Computed properties of Fe3Co3Zn2C2 (P4mm)

The starting structure is that of Co3AlC (Pm-3m), with half of the Co replaced by Fe and Al replaced by Zn in one ordered arrangement.

VASP relaxed the cell in PBEsol, with PBE PAW potentials (C, Fe, Co, Zn), a 520 eV cutoff, Gaussian smearing of 0.1 eV. That geometry also served for r2SCAN (VASP). A copy was also relaxed with the machine-learned potential SevenNet-l3i5.

Computing times, on virtual CPUs of a shared server
Method | k-points | One run
PBEsol (VASP) | 8×8×4 | 3.1 min on 4 CPUs
r2SCAN (VASP) | 8×8×4 | 7.1 min on 8 CPUs
SevenNet-l3i5 | n/a | under 1 s on 1 CPU
One run is the wall time to compute the 10-atom cell from scratch, at fixed geometry with those k-points, plus any analysis of its bands, orbitals and charges, which differs between methods.

The formation energy's elemental references include diamond-cubic C. The spins were started parallel, and another order may lie lower.

The crystal is tetragonal (P4mm). Its primitive cell in JSON:
{"lattice_angstrom": [[-3.7062, 0.0, 0.0], [0.0, -3.7062, 0.0], [0.0, 0.0, 7.4185]], "species": ["C", "C", "Fe", "Fe", "Fe", "Co", "Co", "Co", "Zn", "Zn"], "fractional": [[0.5, 0.5, 0.2496], [0.5, 0.5, 0.7508], [0.5, 0.5, 0.4993], [0.0, 0.5, 0.7498], [0.5, 0.0, 0.7498], [0.5, 0.5, 0.001], [0.0, 0.5, 0.2495], [0.5, 0.0, 0.2495], [0.0, 0.0, 0.0048], [0.0, 0.0, 0.4958]]}

Property | PBEsol | SevenNet-l3i5 | r2SCAN
Formation energy (eV/atom) | −0.055 | −0.057 | n/a
Spin moment per atom (μB) | 0.52 | n/a | 0.98
Volume per atom (Å³) | 10.19 | 10.63 | n/a
Bulk modulus (GPa) | n/a | 191 | n/a

It has no band gap in PBEsol, and the states at the Fermi level are mainly Co d and Fe d. Local-orbital LDA in the program CP2K has no result, as it didn't converge within the allowed steps.

At 0 K, SevenNet-l3i5 finds a vibration that is very soft or unstable.